Relaxed structures: Pd7In

In Pd7In, one In atom in 4 was replaced by Zn, Ag or Pb. All runs used one cell of 32 atoms, in which the atoms and the lattice relaxed.

Pd7In (Fm-3m), relaxed in PBEsol (our DFT code):
{"group": "Fm-3m", "cell": {"a": 7.839}, "sites": [["In", "4b", 0, 0, 0.5], ["Pd", "4a", 0, 0, 0], ["Pd", "24d", 0, 0.25, 0.25]]}

Pd7In (Fm-3m), relaxed in LDA (VASP):
{"group": "Fm-3m", "cell": {"a": 7.773}, "sites": [["In", "4b", 0, 0, 0.5], ["Pd", "4a", 0, 0, 0], ["Pd", "24d", 0, 0.25, 0.25]]}

Pd7In (Fm-3m), relaxed in r2SCAN+SOC (our DFT code):
{"group": "Fm-3m", "cell": {"a": 7.902}, "sites": [["In", "4b", 0, 0, 0.5], ["Pd", "4a", 0, 0, 0], ["Pd", "24d", 0, 0.25, 0.25]]}

Pd7In (Fm-3m), relaxed in HSE06 (our DFT code):
{"group": "Fm-3m", "cell": {"a": 7.907}, "sites": [["In", "4b", 0, 0, 0.5], ["Pd", "4a", 0, 0, 0], ["Pd", "24d", 0, 0.25, 0.25]]}

Zn substituting for In in Pd7In (Fm-3m), 1 in 4, relaxed in r2SCAN (our DFT code):
{"group": "Pm-3m", "cell": {"a": 7.87}, "sites": [["In", "3d", 0, 0, 0.5], ["Pd", "1a", 0, 0, 0], ["Pd", "3c", 0, 0.5, 0.5], ["Pd", "12i", 0, 0.2509, 0.2509], ["Pd", "12j", 0.2535, 0.2535, 0.5], ["Zn", "1b", 0.5, 0.5, 0.5]]}

Zn substituting for In in Pd7In (Fm-3m), 1 in 4, relaxed in PBEsol (our DFT code):
{"group": "Pm-3m", "cell": {"a": 7.808}, "sites": [["In", "3d", 0, 0, 0.5], ["Pd", "1a", 0, 0, 0], ["Pd", "3c", 0, 0.5, 0.5], ["Pd", "12i", 0, 0.2509, 0.2509], ["Pd", "12j", 0.2535, 0.2535, 0.5], ["Zn", "1b", 0.5, 0.5, 0.5]]}

Zn substituting for In in Pd7In (Fm-3m), 1 in 4, relaxed in r2SCAN+SOC (our DFT code):
{"group": "Pm-3m", "cell": {"a": 7.871}, "sites": [["In", "3d", 0, 0, 0.5], ["Pd", "1a", 0, 0, 0], ["Pd", "3c", 0, 0.5, 0.5], ["Pd", "12i", 0, 0.2509, 0.2509], ["Pd", "12j", 0.2535, 0.2535, 0.5], ["Zn", "1b", 0.5, 0.5, 0.5]]}

Zn substituting for In in Pd7In (Fm-3m), 1 in 4, relaxed in HSE06 (our DFT code):
{"group": "Pm-3m", "cell": {"a": 7.878}, "sites": [["In", "3d", 0, 0, 0.5], ["Pd", "1a", 0, 0, 0], ["Pd", "3c", 0, 0.5, 0.5], ["Pd", "12i", 0, 0.2509, 0.2509], ["Pd", "12j", 0.2531, 0.2531, 0.5], ["Zn", "1b", 0.5, 0.5, 0.5]]}

Ag substituting for In in Pd7In (Fm-3m), 1 in 4, relaxed in r2SCAN (our DFT code):
{"group": "Pm-3m", "cell": {"a": 7.891}, "sites": [["Ag", "1b", 0.5, 0.5, 0.5], ["In", "3d", 0, 0, 0.5], ["Pd", "1a", 0, 0, 0], ["Pd", "3c", 0, 0.5, 0.5], ["Pd", "12i", 0, 0.2503, 0.2503], ["Pd", "12j", 0.2497, 0.2497, 0.5]]}

Ag substituting for In in Pd7In (Fm-3m), 1 in 4, relaxed in PBEsol (our DFT code):
{"group": "Pm-3m", "cell": {"a": 7.826}, "sites": [["Ag", "1b", 0.5, 0.5, 0.5], ["In", "3d", 0, 0, 0.5], ["Pd", "1a", 0, 0, 0], ["Pd", "3c", 0, 0.5, 0.5], ["Pd", "12i", 0, 0.2504, 0.2504], ["Pd", "12j", 0.2502, 0.2502, 0.5]]}

Ag substituting for In in Pd7In (Fm-3m), 1 in 4, relaxed in r2SCAN+SOC (our DFT code):
{"group": "Pm-3m", "cell": {"a": 7.892}, "sites": [["Ag", "1b", 0.5, 0.5, 0.5], ["In", "3d", 0, 0, 0.5], ["Pd", "1a", 0, 0, 0], ["Pd", "3c", 0, 0.5, 0.5], ["Pd", "12i", 0, 0.2503, 0.2503], ["Pd", "12j", 0.2498, 0.2498, 0.5]]}

Ag substituting for In in Pd7In (Fm-3m), 1 in 4, relaxed in HSE06 (our DFT code):
{"group": "Pm-3m", "cell": {"a": 7.898}, "sites": [["Ag", "1b", 0.5, 0.5, 0.5], ["In", "3d", 0, 0, 0.5], ["Pd", "1a", 0, 0, 0], ["Pd", "3c", 0, 0.5, 0.5], ["Pd", "12i", 0, 0.2503, 0.2503], ["Pd", "12j", 0.2492, 0.2492, 0.5]]}

Pb substituting for In in Pd7In (Fm-3m), 1 in 4, relaxed in r2SCAN (our DFT code):
{"group": "Pm-3m", "cell": {"a": 7.92}, "sites": [["In", "3d", 0, 0, 0.5], ["Pb", "1b", 0.5, 0.5, 0.5], ["Pd", "1a", 0, 0, 0], ["Pd", "3c", 0, 0.5, 0.5], ["Pd", "12i", 0, 0.2494, 0.2494], ["Pd", "12j", 0.2477, 0.2477, 0.5]]}

Pb substituting for In in Pd7In (Fm-3m), 1 in 4, relaxed in PBEsol (our DFT code):
{"group": "Pm-3m", "cell": {"a": 7.857}, "sites": [["In", "3d", 0, 0, 0.5], ["Pb", "1b", 0.5, 0.5, 0.5], ["Pd", "1a", 0, 0, 0], ["Pd", "3c", 0, 0.5, 0.5], ["Pd", "12i", 0, 0.2494, 0.2494], ["Pd", "12j", 0.2479, 0.2479, 0.5]]}

Pb substituting for In in Pd7In (Fm-3m), 1 in 4, relaxed in LDA (VASP):
{"group": "Pm-3m", "cell": {"a": 7.791}, "sites": [["In", "3d", 0, 0, 0.5], ["Pb", "1b", 0.5, 0.5, 0.5], ["Pd", "1a", 0, 0, 0], ["Pd", "3c", 0, 0.5, 0.5], ["Pd", "12i", 0, 0.2494, 0.2494], ["Pd", "12j", 0.2481, 0.2481, 0.5]]}

Pb substituting for In in Pd7In (Fm-3m), 1 in 4, relaxed in r2SCAN+SOC (our DFT code):
{"group": "Pm-3m", "cell": {"a": 7.92}, "sites": [["In", "3d", 0, 0, 0.5], ["Pb", "1b", 0.5, 0.5, 0.5], ["Pd", "1a", 0, 0, 0], ["Pd", "3c", 0, 0.5, 0.5], ["Pd", "12i", 0, 0.2494, 0.2494], ["Pd", "12j", 0.2478, 0.2478, 0.5]]}

Pb substituting for In in Pd7In (Fm-3m), 1 in 4, relaxed in HSE06 (our DFT code):
{"group": "Pm-3m", "cell": {"a": 7.923}, "sites": [["In", "3d", 0, 0, 0.5], ["Pb", "1b", 0.5, 0.5, 0.5], ["Pd", "1a", 0, 0, 0], ["Pd", "3c", 0, 0.5, 0.5], ["Pd", "12i", 0, 0.2495, 0.2495], ["Pd", "12j", 0.2482, 0.2482, 0.5]]}
